Relaxed structures: Sn3GeSi2

In Sn3GeSi2, a fraction x of the Ge atoms was replaced by Pb. Every composition used one cell of 12 atoms with 2 of these sites, and the atoms and the lattice relaxed.

Sn3GeSi2 (I-4m2), relaxed in r2SCAN (VASP):
{"group": "I-4m2", "cell": {"a": 4.278, "c": 18.151}, "sites": [["Ge", "2d", 0, 0.5, 0.75], ["Si", "4f", 0, 0.5, 0.0825], ["Sn", "2b", 0, 0, 0.5], ["Sn", "4e", 0, 0, 0.1648]]}

Sn3GeSi2 (started in I-4m2), relaxed in SOGGA (VASP):
{"group": "F222", "cell": {"a": 6.01, "b": 6.011, "c": 18.029}, "sites": [["Ge", "4c", 0.25, 0.25, 0.25], ["Si", "8h", 0.25, 0.25, 0.5825], ["Sn", "4b", 0, 0, 0.5], ["Sn", "8g", 0, 0, 0.1647]]}

Sn3GeSi2 (I-4m2), relaxed in r2SCAN+rVV10 (VASP):
{"group": "I-4m2", "cell": {"a": 4.273, "c": 18.126}, "sites": [["Ge", "2d", 0, 0.5, 0.75], ["Si", "4f", 0, 0.5, 0.0826], ["Sn", "2b", 0, 0, 0.5], ["Sn", "4e", 0, 0, 0.165]]}

Sn3GeSi2 (I-4m2), relaxed in LDA (SIESTA):
{"group": "I-4m2", "cell": {"a": 4.251, "c": 18.035}, "sites": [["Ge", "2d", 0, 0.5, 0.75], ["Si", "4f", 0, 0.5, 0.0825], ["Sn", "2b", 0, 0, 0.5], ["Sn", "4e", 0, 0, 0.1647]]}

Sn6PbGeSi4 (C222), relaxed in PBEsol (VASP) (doubtful: it relaxed to a cell whose proportions differ from the given one's by over 8%):
{"group": "C222", "cell": {"a": 6.123, "b": 18.417, "c": 6.127}, "sites": [["Ge", "2a", 0, 0, 0], ["Pb", "2c", 0, 0.5, 0.5], ["Si", "4g", 0, 0.3285, 0], ["Si", "4h", 0, 0.1681, 0.5], ["Sn", "4k", 0.25, 0.25, 0.258], ["Sn", "8l", 0.2385, 0.0903, 0.7645]]}

Sn6PbGeSi4 (C222), relaxed in SOGGA (VASP):
{"group": "C222", "cell": {"a": 6.099, "b": 18.343, "c": 6.103}, "sites": [["Ge", "2a", 0, 0, 0], ["Pb", "2c", 0, 0.5, 0.5], ["Si", "4g", 0, 0.3283, 0], ["Si", "4h", 0, 0.168, 0.5], ["Sn", "4k", 0.25, 0.25, 0.2583], ["Sn", "8l", 0.2385, 0.0903, 0.7649]]}

Sn6PbGeSi4 (C222), relaxed in r2SCAN+rVV10 (VASP):
{"group": "C222", "cell": {"a": 6.132, "b": 18.432, "c": 6.135}, "sites": [["Ge", "2a", 0, 0, 0], ["Pb", "2c", 0, 0.5, 0.5], ["Si", "4g", 0, 0.3288, 0], ["Si", "4h", 0, 0.168, 0.5], ["Sn", "4k", 0.25, 0.25, 0.2578], ["Sn", "8l", 0.2386, 0.0899, 0.7642]]}

Sn6PbGeSi4 (C222), relaxed in LDA (SIESTA):
{"group": "C222", "cell": {"a": 6.101, "b": 18.354, "c": 6.104}, "sites": [["Ge", "2a", 0, 0, 0], ["Pb", "2c", 0, 0.5, 0.5], ["Si", "4g", 0, 0.3286, 0], ["Si", "4h", 0, 0.1682, 0.5], ["Sn", "4k", 0.25, 0.25, 0.2578], ["Sn", "8l", 0.2387, 0.0902, 0.7642]]}

Sn3PbSi2 (I-4m2), relaxed in r2SCAN (VASP):
{"group": "I-4m2", "cell": {"a": 4.398, "c": 18.967}, "sites": [["Pb", "2d", 0, 0.5, 0.75], ["Si", "4f", 0, 0.5, 0.0775], ["Sn", "2b", 0, 0, 0.5], ["Sn", "4e", 0, 0, 0.1542]]}

Sn3PbSi2 (I-4m2), relaxed in PBEsol (VASP) (doubtful: it relaxed to a cell whose proportions differ from the given one's by over 8%):
{"group": "I-4m2", "cell": {"a": 4.378, "c": 18.964}, "sites": [["Pb", "2c", 0, 0.5, 0.25], ["Si", "4f", 0, 0.5, 0.5773], ["Sn", "2b", 0, 0, 0.5], ["Sn", "4e", 0, 0, 0.1539]]}

Sn3PbSi2 (I-4m2), relaxed in SOGGA (VASP):
{"group": "I-4m2", "cell": {"a": 4.361, "c": 18.877}, "sites": [["Pb", "2d", 0, 0.5, 0.75], ["Si", "4f", 0, 0.5, 0.0773], ["Sn", "2b", 0, 0, 0.5], ["Sn", "4e", 0, 0, 0.1538]]}

Sn3PbSi2 (I-4m2), relaxed in r2SCAN+rVV10 (VASP):
{"group": "I-4m2", "cell": {"a": 4.389, "c": 18.912}, "sites": [["Pb", "2d", 0, 0.5, 0.75], ["Si", "4f", 0, 0.5, 0.0776], ["Sn", "2b", 0, 0, 0.5], ["Sn", "4e", 0, 0, 0.1545]]}

Sn3PbSi2 (I-4m2), relaxed in LDA (SIESTA):
{"group": "I-4m2", "cell": {"a": 4.362, "c": 18.869}, "sites": [["Pb", "2d", 0, 0.5, 0.75], ["Si", "4f", 0, 0.5, 0.0775], ["Sn", "2b", 0, 0, 0.5], ["Sn", "4e", 0, 0, 0.1541]]}
